WZr3Se4Te4 (P3m1)

This crystal was built from WMo3Se4Te4 (P3m1) by replacing Mo by Zr.

Structure relaxed by r2SCAN+rVV10 in our DFT code. Also run on that structure: the hybrid HSE06 (our DFT code). Relaxed separately: rVV10 (our DFT code) and SCAN+rVV10 (VASP).

Computing times, on virtual CPUs of a shared AMD EPYC server
Method | k-points | One run
r2SCAN+rVV10 (our DFT code) | 11×11×1 | 47 s on 2 CPUs
r2SCAN+rVV10 (VASP) | 11×11×1 | not given
rVV10 (our DFT code) | 11×11×1 | 46 s on 1 CPU
r2SCAN (VASP) | 11×11×1 | not given
SCAN+rVV10 (VASP) | 11×11×1 | not given
HSE06 (our DFT code) | 10×10×1 | 1.7 min on 8 CPUs
One run is the wall time to compute the 12-atom cell from scratch, at fixed geometry with those k-points, plus any analysis of its bands, orbitals and charges, which differs between methods.

HSE06 tends to make a metal's bands too wide and its moments too large, so a GGA is often nearer to measurement. SCAN+rVV10 is the meta-GGA SCAN with nonlocal correlation for dispersion forces. The density of states is a broadened average over interpolated bands, and can be 20% or more from the value at the Fermi level itself.

Property | Method and value
Formation energy (eV/atom) | r2SCAN+rVV10 gives −0.845, rVV10 gives −0.663, SCAN+rVV10 gives −0.769
Volume per atom (Å³) | r2SCAN+rVV10 gives 26.80, rVV10 gives 27.32, SCAN+rVV10 gives 26.64
Density of states within 0.4 eV of E_F (states/eV per atom) | r2SCAN+rVV10 gives 0.41, HSE06 gives 0.25, rVV10 gives 0.55, SCAN+rVV10 gives 0.45

It has no band gap in r2SCAN+rVV10, and the states at the Fermi level are mainly Zr d and Te p. It has none in HSE06 either.

The crystal is trigonal (P3m1). Its primitive cell in extended XYZ format, in Å:
12
Lattice="3.1899 1.8417 0 -3.1899 1.8417 0 0 0 27.3756" pbc="T T T"
Se 0 0 4.759
Se 0 0 8.114
Se -1.063 1.842 1.61
Se -1.063 1.842 25.884
Zr 0 0 13.344
Zr -1.063 1.842 6.436
Zr -1.063 1.842 20.654
Te 0 0 18.728
Te 0 0 22.582
Te -1.063 1.842 11.419
Te -1.063 1.842 15.277
W 0 0 0.059